Relaxed structures: SrHfO3

In SrHfO3, one Sr atom in 8 (4-fold site) was replaced by Rb or In. All runs used one cell of 40 atoms, in which the atoms and the lattice relaxed.

Rb substituting for Sr (4-fold site) in SrHfO3 (Cmcm), 1 in 8, relaxed in r2SCAN:
{"group": "Imm2", "cell": {"a": 8.17, "b": 16.383, "c": 8.259}, "sites": [["Hf", "8e", 0.2489, 0.3749, 0.7494], ["Hf", "8e", 0.2496, 0.1254, 0.7506], ["O", "4c", 0.2054, 0.5, 0.2525], ["O", "4c", 0.2194, 0, 0.2255], ["O", "4d", 0, 0.1088, 0.7872], ["O", "4d", 0, 0.1454, 0.2279], ["O", "4d", 0, 0.3518, 0.2321], ["O", "4d", 0, 0.3974, 0.7743], ["O", "8e", 0.2045, 0.2503, 0.7501], ["O", "8e", 0.219, 0.3702, 0.4997], ["O", "8e", 0.2391, 0.1299, 0.5], ["Rb", "2a", 0, 0, 0.5028], ["Sr", "2a", 0, 0, 0.0058], ["Sr", "2b", 0, 0.5, 0.0088], ["Sr", "2b", 0, 0.5, 0.5121], ["Sr", "4d", 0, 0.2502, 0.494], ["Sr", "4d", 0, 0.2512, 0.9922]]}

Rb substituting for Sr (4-fold site) in SrHfO3 (Cmcm), 1 in 8, relaxed in PBEsol:
{"group": "Imm2", "cell": {"a": 8.13, "b": 16.31, "c": 8.23}, "sites": [["Hf", "8e", 0.2486, 0.3749, 0.7493], ["Hf", "8e", 0.2496, 0.1255, 0.7508], ["O", "4c", 0.2033, 0.5, 0.2521], ["O", "4c", 0.2173, 0, 0.2233], ["O", "4d", 0, 0.1079, 0.7903], ["O", "4d", 0, 0.1464, 0.2263], ["O", "4d", 0, 0.3501, 0.23], ["O", "4d", 0, 0.3994, 0.7772], ["O", "8e", 0.2009, 0.2504, 0.75], ["O", "8e", 0.2152, 0.3697, 0.4997], ["O", "8e", 0.2372, 0.1302, 0.4999], ["Rb", "2a", 0, 0, 0.5032], ["Sr", "2a", 0, 0, 0.0063], ["Sr", "2b", 0, 0.5, 0.0102], ["Sr", "2b", 0, 0.5, 0.5136], ["Sr", "4d", 0, 0.25, 0.4935], ["Sr", "4d", 0, 0.2513, 0.9913]]}

In substituting for Sr (4-fold site) in SrHfO3 (Cmcm), 1 in 8, spin-polarized, relaxed in r2SCAN:
{"group": "Imm2", "cell": {"a": 8.125, "b": 16.357, "c": 8.193}, "sites": [["Hf", "8e", 0.2477, 0.3757, 0.7514], ["Hf", "8e", 0.2492, 0.1256, 0.7474], ["In", "2a", 0, 0, 0.4951], ["O", "4c", 0.2, 0.5, 0.7513], ["O", "4c", 0.204, 0, 0.734], ["O", "4d", 0, 0.0989, 0.2947], ["O", "4d", 0, 0.1519, 0.7246], ["O", "4d", 0, 0.3537, 0.7133], ["O", "4d", 0, 0.3966, 0.286], ["O", "8e", 0.2027, 0.249, 0.2536], ["O", "8e", 0.2072, 0.3705, 0.0001], ["O", "8e", 0.213, 0.1219, 0.0007], ["Sr", "2a", 0, 0, 0.9992], ["Sr", "2b", 0, 0.5, 0.0113], ["Sr", "2b", 0, 0.5, 0.5114], ["Sr", "4d", 0, 0.2489, 0.9925], ["Sr", "4d", 0, 0.25, 0.4888]]}

In substituting for Sr (4-fold site) in SrHfO3 (Cmcm), 1 in 8, spin-polarized, relaxed in PBEsol:
{"group": "Imm2", "cell": {"a": 8.089, "b": 16.296, "c": 8.161}, "sites": [["Hf", "8e", 0.2479, 0.3758, 0.2483], ["Hf", "8e", 0.2497, 0.1258, 0.2527], ["In", "2a", 0, 0, 0.4971], ["O", "4c", 0.1977, 0.5, 0.2485], ["O", "4c", 0.2002, 0, 0.2688], ["O", "4d", 0, 0.0994, 0.7045], ["O", "4d", 0, 0.1526, 0.277], ["O", "4d", 0, 0.3527, 0.2889], ["O", "4d", 0, 0.3981, 0.7127], ["O", "8e", 0.201, 0.2492, 0.7463], ["O", "8e", 0.2043, 0.3701, 0], ["O", "8e", 0.2115, 0.1213, 0.9997], ["Sr", "2a", 0, 0, 0.9999], ["Sr", "2b", 0, 0.5, 0.487], ["Sr", "2b", 0, 0.5, 0.989], ["Sr", "4d", 0, 0.2486, 0.0076], ["Sr", "4d", 0, 0.2497, 0.5118]]}
